Orthorhombic ScV3FeO8 from first principles

The starting structure is that of ScMo3ZnO8 (P63mc), with Zn replaced by Fe, and Mo replaced by V.

VASP relaxed the atoms and the lattice in PBE+U, with PBE PAW potentials (O, Sc_sv, V_pv, Fe_pv), a 520 eV cutoff, Gaussian smearing of 0.05 eV, U = 3.25 eV on V d, U = 5.3 eV on Fe d and 5×5×3 k-points along the computed cell's own vectors. r2SCAN was run once at that geometry, with no U, from the same starting spins. The spins are collinear and spin–orbit coupling is left out, so no moment has an orbital part. An atom's moment is the part within a sphere round it, so the atoms' moments needn't add up to the cell's. In a test, such moments on V to Ni lay typically 0.2 to 0.4 μB from measured ordered moments. In a test, a search of spin orders like the one below ended with antiparallel spins for three in four known antiferromagnets, and with parallel ones for seven in eight ferromagnets.

Computing times, on virtual CPUs of a shared Intel Xeon server
Method | k-points | Work | Runs | Total CPU time
PBE+U (VASP) | 5×5×3 | 1 cell of 26 atoms, relaxed | 15 | 14 h
r2SCAN (VASP) | 5×5×3 | 1 cell of 26 atoms, fixed geometry | 1 | 3 h
A total includes any relaxation, mostly from another method's geometry, and further runs for band edges, spin states, other properties or references, whose cells and meshes can differ.

A machine-learned potential finds that the relaxed structure, once disturbed, distorts and gains about 21 meV per atom or more. The PBE+U formation energy is against the pure elements, each relaxed by the same method but with no U on V or Fe. It includes the fitted corrections of Wang et al. (2021) that the Materials Project uses: −0.687 eV for each O, −1.700 eV for each V and −2.256 eV for each Fe. In a test on known compounds, such values lay typically 0.05 eV per atom from measured enthalpies, and over 0.18 in one case of ten. It doesn't show whether the crystal is stable against other compounds.

The crystal is orthorhombic (Cmc21). Its 26-atom cell in extended XYZ format, in Å:
26
Lattice="5.9916 0.0006 0 -2.9953 5.1879 0 0 0 9.6432" pbc="T T T"
O 0.081 1.744 6.241
O 4.441 0.802 1.42
O 1.452 0.838 1.387
O 1.544 4.35 6.208
O -1.444 4.386 6.241
O 2.915 3.444 1.42
O 0.039 5.058 3.6
O 1.592 2.496 8.422
O 4.374 2.525 8.44
O -1.378 2.663 3.618
O 0.041 0.024 8.237
O 2.955 5.165 3.416
O 2.979 1.72 6.084
O 0.018 3.469 1.262
O 2.957 0.131 8.422
O 1.405 2.693 3.6
Sc 0.072 3.5 5.12
Sc 2.925 1.689 0.299
V -1.521 4.346 2.393
V 2.988 3.49 7.214
V 1.593 4.378 2.328
V 1.404 0.81 7.15
V 4.517 0.843 7.214
V 0.008 1.698 2.393
Fe -0.006 3.455 8.961
Fe 3.002 1.733 4.139

Spin moments in μB, in the same order of atoms:
PBE+U: −0.02 −0.02 0.03 0.03 −0.02 −0.02 0.10 0.10 0.13 0.13 0.01 0.01 0.10 0.10 0.10 0.10 0.00 0.00 −1.81 −1.81 0.97 0.97 −1.81 −1.81 4.22 4.22
r2SCAN: −0.02 −0.02 0.08 0.08 −0.02 −0.02 0.11 0.11 0.14 0.14 0.00 0.00 0.12 0.12 0.11 0.11 0.01 0.01 −1.60 −1.60 1.12 1.12 −1.60 −1.60 3.94 3.94

Property | Method and value
Net spin moment of the 26-atom cell | PBE+U gives 4.00 μB, r2SCAN gives 4.81 μB
Formation energy | PBE+U gives −2.625 eV/atom
Volume | PBE+U gives 11.53 Å³ per atom

In PBE+U the state given has antiparallel spins that don't cancel, and a gap at the computed k-points. Its spins started with sizes of 3 μB on V and 5 μB on Fe. The crystal was first relaxed from a start with parallel spins, and two other patterns of signs were then tried at that geometry. The lower lay 79 meV per atom of Fe or V below the first state, so it was relaxed in its turn and is the one given. The first had parallel spins, with a net moment of 20.00 μB for this cell. An order that wasn't tried may lie lower. The relaxation kept the symmetry of the atoms and their starting spins. Any distortions of under 0.02 Å were then averaged out. The crystal started in the space group P63mc and ended in Cmc21. That change may belong to this one state at 0 K, and need not be seen in a sample. r2SCAN reached another spin state than PBE+U did.